Relaxed structures: MoSSe

Biaxial strain was applied to MoSSe in the (0001) plane. Positive strain is tensile. Indices refer to the conventional cell of the ordered crystal (R3m). The atoms and the rest of the lattice relaxed, so that the only stress is the imposed one.

MoSSe (R3m), -1.5% biaxial strain in the (0001) plane, relaxed in r2SCAN+D3(BJ) (VASP):
{"group": "R3m", "cell": {"a": 3.189, "c": 19.079}, "sites": [["Mo", "3a", 0, 0, 0], ["S", "3a", 0, 0, 0.5863], ["Se", "3a", 0, 0, 0.7563]]}

MoSSe (R3m), -1.5% biaxial strain in the (0001) plane, relaxed in rev-vdW-DF2 (Quantum ESPRESSO):
{"group": "R3m", "cell": {"a": 3.189, "c": 19.156}, "sites": [["Mo", "3a", 0, 0, 0], ["S", "3a", 0, 0, 0.4142], ["Se", "3a", 0, 0, 0.2432]]}

MoSSe (R3m), -0.75% biaxial strain in the (0001) plane, relaxed in r2SCAN+D3(BJ) (VASP):
{"group": "R3m", "cell": {"a": 3.213, "c": 18.995}, "sites": [["Mo", "3a", 0, 0, 0], ["S", "3a", 0, 0, 0.4136], ["Se", "3a", 0, 0, 0.2438]]}

MoSSe (R3m), -0.75% biaxial strain in the (0001) plane, relaxed in rev-vdW-DF2 (Quantum ESPRESSO):
{"group": "R3m", "cell": {"a": 3.213, "c": 19.061}, "sites": [["Mo", "3a", 0, 0, 0], ["S", "3a", 0, 0, 0.5859], ["Se", "3a", 0, 0, 0.7567]]}

MoSSe (R3m), +0.75% biaxial strain in the (0001) plane, relaxed in r2SCAN+D3(BJ) (VASP):
{"group": "R3m", "cell": {"a": 3.261, "c": 18.833}, "sites": [["Mo", "3a", 0, 0, 0], ["S", "3a", 0, 0, 0.5865], ["Se", "3a", 0, 0, 0.7561]]}

MoSSe (R3m), +0.75% biaxial strain in the (0001) plane, relaxed in rev-vdW-DF2 (Quantum ESPRESSO):
{"group": "R3m", "cell": {"a": 3.262, "c": 18.88}, "sites": [["Mo", "3a", 0, 0, 0], ["S", "3a", 0, 0, 0.5859], ["Se", "3a", 0, 0, 0.7567]]}

MoSSe (R3m), +1.5% biaxial strain in the (0001) plane, relaxed in r2SCAN+D3(BJ) (VASP):
{"group": "R3m", "cell": {"a": 3.286, "c": 18.752}, "sites": [["Mo", "3a", 0, 0, 0], ["S", "3a", 0, 0, 0.5866], ["Se", "3a", 0, 0, 0.756]]}

MoSSe (R3m), +1.5% biaxial strain in the (0001) plane, relaxed in rev-vdW-DF2 (Quantum ESPRESSO):
{"group": "R3m", "cell": {"a": 3.286, "c": 18.79}, "sites": [["Mo", "3a", 0, 0, 0], ["S", "3a", 0, 0, 0.586], ["Se", "3a", 0, 0, 0.7567]]}

MoSSe (R3m), +1.5% biaxial strain in the (0001) plane, other dimensions held, relaxed in r2SCAN+D3(BJ) (VASP):
{"group": "R3m", "cell": {"a": 3.286, "c": 18.911}, "sites": [["Mo", "3a", 0, 0, 0], ["S", "3a", 0, 0, 0.5872], ["Se", "3a", 0, 0, 0.7553]]}

MoSSe (R3m), +1.5% biaxial strain in the (0001) plane, other dimensions held, relaxed in rev-vdW-DF2 (Quantum ESPRESSO):
{"group": "R3m", "cell": {"a": 3.286, "c": 18.967}, "sites": [["Mo", "3a", 0, 0, 0], ["S", "3a", 0, 0, 0.5867], ["Se", "3a", 0, 0, 0.7559]]}
